Relaxed structures: Mg2Cd3ZnTe6

A uniaxial stress strained Mg2Cd3ZnTe6 along [100]. Positive strain is tensile. Indices refer to the conventional cell of the ordered crystal (C222). On the tetragonal axes of the simpler crystal in which Mg and Zn aren't told apart, [100] is of the type <110>. The atoms and the rest of the lattice relaxed, so that the only stress is the imposed one.

Mg2Cd3ZnTe6 (C222), -0.5% uniaxial strain along [100], relaxed in r2SCAN (VASP):
{"group": "C222", "cell": {"a": 6.425, "b": 19.409, "c": 6.448}, "sites": [["Cd", "2b", 0, 0.5, 0], ["Cd", "4g", 0, 0.1641, 0], ["Mg", "4h", 0, 0.3343, 0.5], ["Te", "4k", 0.25, 0.25, 0.2534], ["Te", "8l", 0.2421, 0.0799, 0.7349], ["Zn", "2d", 0, 0, 0.5]]}

Mg2Cd3ZnTe6 (C222), -0.5% uniaxial strain along [100], relaxed in PBE (VASP):
{"group": "C222", "cell": {"a": 6.481, "b": 19.587, "c": 6.506}, "sites": [["Cd", "2b", 0, 0.5, 0], ["Cd", "4g", 0, 0.1643, 0], ["Mg", "4h", 0, 0.3343, 0.5], ["Te", "4k", 0.25, 0.25, 0.2538], ["Te", "8l", 0.2424, 0.0801, 0.7353], ["Zn", "2d", 0, 0, 0.5]]}

Mg2Cd3ZnTe6 (C222), +0.5% uniaxial strain along [100], relaxed in r2SCAN (VASP):
{"group": "C222", "cell": {"a": 6.489, "b": 19.336, "c": 6.423}, "sites": [["Cd", "2b", 0, 0.5, 0], ["Cd", "4g", 0, 0.1641, 0], ["Mg", "4h", 0, 0.3344, 0.5], ["Te", "4k", 0.25, 0.25, 0.2536], ["Te", "8l", 0.242, 0.0799, 0.7349], ["Zn", "2d", 0, 0, 0.5]]}

Mg2Cd3ZnTe6 (C222), +0.5% uniaxial strain along [100], relaxed in PBE (VASP):
{"group": "C222", "cell": {"a": 6.547, "b": 19.513, "c": 6.48}, "sites": [["Cd", "2b", 0, 0.5, 0], ["Cd", "4g", 0, 0.1644, 0], ["Mg", "4h", 0, 0.3344, 0.5], ["Te", "4k", 0.25, 0.25, 0.2541], ["Te", "8l", 0.2423, 0.0801, 0.7353], ["Zn", "2d", 0, 0, 0.5]]}

Mg2Cd3ZnTe6 (C222), +1% uniaxial strain along [100], relaxed in r2SCAN (VASP):
{"group": "C222", "cell": {"a": 6.522, "b": 19.3, "c": 6.41}, "sites": [["Cd", "2b", 0, 0.5, 0], ["Cd", "4g", 0, 0.1642, 0], ["Mg", "4h", 0, 0.3344, 0.5], ["Te", "4k", 0.25, 0.25, 0.2537], ["Te", "8l", 0.242, 0.0799, 0.7349], ["Zn", "2d", 0, 0, 0.5]]}

Mg2Cd3ZnTe6 (C222), +1% uniaxial strain along [100], relaxed in PBE (VASP):
{"group": "C222", "cell": {"a": 6.579, "b": 19.477, "c": 6.467}, "sites": [["Cd", "2b", 0, 0.5, 0], ["Cd", "4g", 0, 0.1644, 0], ["Mg", "4h", 0, 0.3344, 0.5], ["Te", "4k", 0.25, 0.25, 0.2542], ["Te", "8l", 0.2423, 0.0801, 0.7353], ["Zn", "2d", 0, 0, 0.5]]}

Mg2Cd3ZnTe6 (C222), +1% uniaxial strain along [100], other dimensions held, relaxed in r2SCAN (VASP):
{"group": "C222", "cell": {"a": 6.522, "b": 19.369, "c": 6.437}, "sites": [["Cd", "2b", 0, 0.5, 0], ["Cd", "4g", 0, 0.1642, 0], ["Mg", "4h", 0, 0.3344, 0.5], ["Te", "4k", 0.25, 0.25, 0.2535], ["Te", "8l", 0.2419, 0.0799, 0.735], ["Zn", "2d", 0, 0, 0.5]]}

Mg2Cd3ZnTe6 (C222), +1% uniaxial strain along [100], other dimensions held, relaxed in PBE (VASP):
{"group": "C222", "cell": {"a": 6.579, "b": 19.55, "c": 6.495}, "sites": [["Cd", "2c", 0, 0.5, 0.5], ["Cd", "4h", 0, 0.1644, 0.5], ["Mg", "4g", 0, 0.3344, 0], ["Te", "4k", 0.25, 0.25, 0.754], ["Te", "8l", 0.2422, 0.0801, 0.2354], ["Zn", "2a", 0, 0, 0]]}
